Relaxed structures: CaRhSi

Superlattices of CaRhSi and CaPtSi were built with (100) interfaces. Each has n planes of Rh and then n of Pt, and n was varied. Indices refer to the conventional cell of the ordered crystal (P4/nmm). Each stands free: its atoms and lattice relaxed, so the two kinds of layer share one in-plane lattice. The two pure crystals are given unstrained, in the same structure.

CaRhSi (P4/nmm), relaxed in r2SCAN (VASP):
{"group": "P4/nmm", "origin": 2, "cell": {"a": 4.114, "c": 6.947}, "sites": [["Ca", "2c", 0.25, 0.25, 0.6693], ["Rh", "2a", 0.25, 0.75, 0], ["Si", "2c", 0.25, 0.25, 0.1832]]}

CaRhSi (P4/nmm), relaxed in SG4 (VASP):
{"group": "P4/nmm", "origin": 2, "cell": {"a": 4.069, "c": 6.962}, "sites": [["Ca", "2c", 0.25, 0.25, 0.667], ["Rh", "2a", 0.25, 0.75, 0], ["Si", "2c", 0.25, 0.25, 0.1836]]}

CaRhSi (P4/nmm), relaxed in LAK (VASP):
{"group": "P4/nmm", "origin": 2, "cell": {"a": 4.155, "c": 6.901}, "sites": [["Ca", "2c", 0.25, 0.25, 0.6661], ["Rh", "2a", 0.25, 0.75, 0], ["Si", "2c", 0.25, 0.25, 0.1864]]}

Ca2PtRhSi2 (P-4m2), 1 + 1 superlattice, relaxed in PBEsol (VASP):
{"group": "P-4m2", "cell": {"a": 4.012, "c": 7.194}, "sites": [["Ca", "2g", 0, 0.5, 0.3353], ["Pt", "1a", 0, 0, 0], ["Rh", "1b", 0.5, 0.5, 0], ["Si", "2g", 0, 0.5, 0.8053]]}

Ca2PtRhSi2 (P-4m2), 1 + 1 superlattice, relaxed in SG4 (VASP):
{"group": "P-4m2", "cell": {"a": 4.006, "c": 7.221}, "sites": [["Ca", "2g", 0, 0.5, 0.3358], ["Pt", "1a", 0, 0, 0], ["Rh", "1b", 0.5, 0.5, 0], ["Si", "2g", 0, 0.5, 0.8061]]}

Ca2PtRhSi2 (P-4m2), 1 + 1 superlattice, relaxed in LAK (VASP):
{"group": "P-4m2", "cell": {"a": 4.082, "c": 7.213}, "sites": [["Ca", "2g", 0, 0.5, 0.3349], ["Pt", "1a", 0, 0, 0], ["Rh", "1b", 0.5, 0.5, 0], ["Si", "2g", 0, 0.5, 0.8054]]}

Ca2PtRhSi2 (P21/m), 2 + 2 superlattice, relaxed in PBEsol (VASP):
{"group": "P2_1/m", "cell": {"a": 7.189, "b": 4.013, "c": 8.033, "beta": 90.03}, "sites": [["Ca", "2e", 0.334, 0.25, 0.123], ["Ca", "2e", 0.336, 0.25, 0.6275], ["Pt", "2e", 0.0012, 0.25, 0.3767], ["Rh", "2e", 0.0007, 0.75, 0.1275], ["Si", "2e", 0.187, 0.75, 0.8796], ["Si", "2e", 0.2023, 0.75, 0.3709]]}

Ca2PtRhSi2 (P21/m), 2 + 2 superlattice, relaxed in SG4 (VASP):
{"group": "P2_1/m", "cell": {"a": 7.221, "b": 4.007, "c": 8.02, "beta": 90.02}, "sites": [["Ca", "2e", 0.3342, 0.25, 0.1229], ["Ca", "2e", 0.3364, 0.25, 0.6275], ["Pt", "2e", 0.0011, 0.25, 0.3768], ["Rh", "2e", 0.0008, 0.75, 0.1276], ["Si", "2e", 0.1863, 0.75, 0.8794], ["Si", "2e", 0.2011, 0.75, 0.3711]]}

CaPtSi (P4/nmm), relaxed in PBEsol (VASP):
{"group": "P4/nmm", "origin": 2, "cell": {"a": 4.22, "c": 6.717}, "sites": [["Ca", "2c", 0.25, 0.25, 0.6661], ["Pt", "2a", 0.25, 0.75, 0], ["Si", "2c", 0.25, 0.25, 0.1941]]}

CaPtSi (P4/nmm), relaxed in SG4 (VASP):
{"group": "P4/nmm", "origin": 2, "cell": {"a": 4.165, "c": 6.877}, "sites": [["Ca", "2c", 0.25, 0.25, 0.665], ["Pt", "2a", 0.25, 0.75, 0], ["Si", "2c", 0.25, 0.25, 0.1952]]}

CaPtSi (P4/nmm), relaxed in LAK (VASP):
{"group": "P4/nmm", "origin": 2, "cell": {"a": 4.323, "c": 6.654}, "sites": [["Ca", "2c", 0.25, 0.25, 0.666], ["Pt", "2a", 0.25, 0.75, 0], ["Si", "2c", 0.25, 0.25, 0.1896]]}
